Relaxed structures: HfZrS2Se2

In strained HfZrS2Se2, one S atom in 8 (next to 3 Hf) was replaced by As or Br. All runs used one cell of 24 atoms, in which the atoms and the lattice normal to the strained plane relaxed.

As substituting for S (next to 3 Hf) in HfZrS2Se2 (P3m1), under +2.4% of biaxial strain in the (0001) plane, 1 in 8, spin-polarized, relaxed in PBE+D3(BJ):
{"group": "P3m1", "cell": {"a": 7.518, "c": 11.583}, "sites": [["As", "1a", 0, 0, 0.8582], ["Hf", "1b", "1/3", "2/3", 0.9885], ["Hf", "3d", 0.3338, 0.1669, 0.9902], ["S", "1c", "2/3", "1/3", 0.6283], ["S", "3d", 0.001, 0.5005, 0.8733], ["S", "3d", 0.1651, 0.3302, 0.6298], ["Se", "1a", 0, 0, 0.371], ["Se", "1c", "2/3", "1/3", 0.129], ["Se", "3d", 0.0026, 0.5013, 0.3721], ["Se", "3d", 0.1669, 0.3338, 0.1279], ["Zr", "1b", "1/3", "2/3", 0.5144], ["Zr", "3d", 0.3337, 0.1668, 0.5102]]}

Br substituting for S (next to 3 Hf) in HfZrS2Se2 (P3m1), under +2.4% of biaxial strain in the (0001) plane, 1 in 8, relaxed in PBE+D3(BJ):
{"group": "P3m1", "cell": {"a": 7.518, "c": 11.823}, "sites": [["Br", "1a", 0, 0, 0.8552], ["Hf", "1b", "1/3", "2/3", 0.9921], ["Hf", "3d", 0.3488, 0.1744, 0.9956], ["S", "1c", "2/3", "1/3", 0.6259], ["S", "3d", 0.1672, 0.3343, 0.6256], ["S", "3d", 0.5009, 0.0018, 0.8762], ["Se", "1a", 0, 0, 0.3729], ["Se", "1c", "2/3", "1/3", 0.1349], ["Se", "3d", 0.0001, 0.5001, 0.3724], ["Se", "3d", 0.1647, 0.3293, 0.1243], ["Zr", "1b", "1/3", "2/3", 0.5089], ["Zr", "3d", 0.3336, 0.1668, 0.5093]]}
